Relaxed structures: BaS

Biaxial strain was applied to BaS in the (001) plane. Positive strain is tensile. The atoms and the rest of the lattice relaxed, so that the only stress is the imposed one.

BaS (Fm-3m), relaxed in PBE (CP2K):
{"group": "Fm-3m", "cell": {"a": 6.484}, "sites": [["Ba", "4a", 0, 0, 0], ["S", "4b", 0, 0, 0.5]]}

BaS (Fm-3m), -2% biaxial strain in the (001) plane, relaxed in PBEsol (Quantum ESPRESSO):
{"group": "I4/mmm", "cell": {"a": 4.394, "c": 6.382}, "sites": [["Ba", "2a", 0, 0, 0], ["S", "2b", 0, 0, 0.5]]}

BaS (Fm-3m), -2% biaxial strain in the (001) plane, relaxed in PBE+D3(BJ) (GPAW):
{"group": "I4/mmm", "cell": {"a": 4.419, "c": 6.415}, "sites": [["Ba", "2a", 0, 0, 0], ["S", "2b", 0, 0, 0.5]]}

BaS (Fm-3m), -2% biaxial strain in the (001) plane, relaxed in PBE (CP2K):
{"group": "I4/mmm", "cell": {"a": 4.493, "c": 6.531}, "sites": [["Ba", "2a", 0, 0, 0], ["S", "2b", 0, 0, 0.5]]}

BaS (Fm-3m), -1% biaxial strain in the (001) plane, relaxed in PBEsol (Quantum ESPRESSO):
{"group": "I4/mmm", "cell": {"a": 4.439, "c": 6.362}, "sites": [["Ba", "2a", 0, 0, 0], ["S", "2b", 0, 0, 0.5]]}

BaS (Fm-3m), -1% biaxial strain in the (001) plane, relaxed in PBE+D3(BJ) (GPAW):
{"group": "I4/mmm", "cell": {"a": 4.464, "c": 6.396}, "sites": [["Ba", "2a", 0, 0, 0], ["S", "2b", 0, 0, 0.5]]}

BaS (Fm-3m), -1% biaxial strain in the (001) plane, relaxed in PBE (CP2K):
{"group": "I4/mmm", "cell": {"a": 4.539, "c": 6.507}, "sites": [["Ba", "2a", 0, 0, 0], ["S", "2b", 0, 0, 0.5]]}

BaS (Fm-3m), +1% biaxial strain in the (001) plane, relaxed in PBEsol (Quantum ESPRESSO):
{"group": "I4/mmm", "cell": {"a": 4.529, "c": 6.321}, "sites": [["Ba", "2a", 0, 0, 0], ["S", "2b", 0, 0, 0.5]]}

BaS (Fm-3m), +1% biaxial strain in the (001) plane, relaxed in PBE+D3(BJ) (GPAW):
{"group": "I4/mmm", "cell": {"a": 4.554, "c": 6.358}, "sites": [["Ba", "2a", 0, 0, 0], ["S", "2b", 0, 0, 0.5]]}

BaS (Fm-3m), +1% biaxial strain in the (001) plane, relaxed in PBE (CP2K):
{"group": "I4/mmm", "cell": {"a": 4.631, "c": 6.462}, "sites": [["Ba", "2a", 0, 0, 0], ["S", "2b", 0, 0, 0.5]]}

BaS (Fm-3m), +2% biaxial strain in the (001) plane, relaxed in PBEsol (Quantum ESPRESSO):
{"group": "I4/mmm", "cell": {"a": 4.574, "c": 6.302}, "sites": [["Ba", "2a", 0, 0, 0], ["S", "2b", 0, 0, 0.5]]}

BaS (Fm-3m), +2% biaxial strain in the (001) plane, relaxed in PBE+D3(BJ) (GPAW):
{"group": "I4/mmm", "cell": {"a": 4.599, "c": 6.339}, "sites": [["Ba", "2a", 0, 0, 0], ["S", "2b", 0, 0, 0.5]]}

BaS (Fm-3m), +2% biaxial strain in the (001) plane, relaxed in PBE (CP2K):
{"group": "I4/mmm", "cell": {"a": 4.677, "c": 6.44}, "sites": [["Ba", "2a", 0, 0, 0], ["S", "2b", 0, 0, 0.5]]}

BaS (Fm-3m), +2% biaxial strain in the (001) plane, other dimensions held, relaxed in PBEsol (Quantum ESPRESSO):
{"group": "I4/mmm", "cell": {"a": 4.574, "c": 6.341}, "sites": [["Ba", "2a", 0, 0, 0], ["S", "2b", 0, 0, 0.5]]}

BaS (Fm-3m), +2% biaxial strain in the (001) plane, other dimensions held, relaxed in PBE+D3(BJ) (GPAW):
{"group": "I4/mmm", "cell": {"a": 4.599, "c": 6.377}, "sites": [["Ba", "2a", 0, 0, 0], ["S", "2b", 0, 0, 0.5]]}

BaS (Fm-3m), +2% biaxial strain in the (001) plane, other dimensions held, relaxed in PBE (CP2K):
{"group": "I4/mmm", "cell": {"a": 4.677, "c": 6.484}, "sites": [["Ba", "2a", 0, 0, 0], ["S", "2b", 0, 0, 0.5]]}
